Computed properties of Ca2Pd2CoNiP4 (C222)

This crystal was modelled from CaPdNiP2 (I-4m2) by replacing 50% of the Ni by Co in an ordered pattern.

How was it computed?
Structure relaxed by r2SCAN in a DFT program. Relaxed separately: the hybrid HSE06 and PBEsol.

Computing times, on virtual CPUs of a shared AMD EPYC server
Method | k-points | One run
r2SCAN | 7×7×6 | 2.5 min on 2 CPUs
PBEsol | 7×7×6 | 2.6 min on 1 CPU
r2SCAN+rVV10 | 7×7×6 | 2 min on 2 CPUs
HISS | 7×7×6 | 3.9 min on 12 CPUs
HSE06 | 7×7×6 | 3.1 min on 12 CPUs
PBEsol+DMFT (w2dynamics) | 8×8×6 | not given
One run is the wall time to compute the 10-atom cell from scratch, at fixed geometry with those k-points, plus any analysis of its bands, orbitals and charges, which differs between methods. DMFT's k-points and times are for primitive cells, which can have fewer atoms, and one run covers its bands and all the iterations of its loop.

r2SCAN tends to overstate a metal's moments. The formation energy's elemental references include orthorhombic P. HSE06 tends to make a metal's bands too wide and its moments too large, so a GGA is often nearer to measurement. The density of states is a broadened average over interpolated bands, and can be 20% or more from the value at the Fermi level itself. Bulk Ca2Pd2CoNiP4 was computed with parallel spins. At its relaxed geometry under PBEsol, the lower of two antiparallel starts ends within 15 meV per magnetic atom, so the true order is left open. That test may not hold for r2SCAN, which finds much larger moments.

What does the calculation predict?
Property | r2SCAN | HSE06 | PBEsol
Formation energy (eV/atom) | −0.849 | −0.884 | −0.867
Spin moment per atom (μB) | 0.15 | 0.17 | 0.10
Volume per atom (Å³) | 15.44 | 15.68 | 15.01
Bulk modulus (GPa) | n/a | n/a | 128
Density of states within 0.4 eV of E_F (states/eV per atom) | 0.45 | 0.27 | 0.53
Shear modulus (GPa) | n/a | n/a | 63

It has no band gap in r2SCAN. It has none in HISS or HSE06 either. Dynamical mean-field theory (PBEsol+DMFT in w2dynamics; U = 7.3 eV and J = 0.88 eV on Co d; U = 8.5 eV and J = 0.93 eV on Ni d; U = 5.1 eV and J = 0.7 eV on Pd d; a static U of 2 eV on P p) describes the paramagnet at 600 K. Such results depend on U and J, and some true Mott insulators stay metals. The paramagnet is a metal whose quasiparticles are damped, so its mass enhancement is rough. It has a mass enhancement of 1.8 and unscreened d moments of up to 0.7 μB.

What is known of its stability?
At 0 K, r2SCAN finds no imaginary vibration at the zone centre. Its r2SCAN energy of mixing from CaPdNiP2 and CaPdCoP2 in the I-4m2 structure is +5 meV/atom.

Where are the atoms?
The crystal is orthorhombic, C222 (No. 21), with a = 5.674 Å, b = 9.583 Å, c = 5.682 Å. Its sites are P 8l (0.248, 0.133, 0.248); Ca 4k (1/4, 1/4, 0.750); Co 2a (0, 0, 0); Ni 2c (0, 1/2, 1/2); Pd 2b (0, 1/2, 0), 2d (0, 0, 1/2).